Relaxed structures: IrSn2

Hydrostatic pressure was applied to IrSn2. The atoms and the lattice relaxed at each pressure.

IrSn2 (Fm-3m), at 1 GPa, relaxed in PBEsol (GPAW):
{"group": "Fm-3m", "cell": {"a": 6.321}, "sites": [["Ir", "4a", 0, 0, 0], ["Sn", "8c", 0.25, 0.25, 0.25]]}

IrSn2 (Fm-3m), at 2 GPa, relaxed in PBEsol (GPAW):
{"group": "Fm-3m", "cell": {"a": 6.306}, "sites": [["Ir", "4a", 0, 0, 0], ["Sn", "8c", 0.25, 0.25, 0.25]]}

IrSn2 (Fm-3m), at 3 GPa, relaxed in PBEsol (GPAW):
{"group": "Fm-3m", "cell": {"a": 6.292}, "sites": [["Ir", "4a", 0, 0, 0], ["Sn", "8c", 0.25, 0.25, 0.25]]}
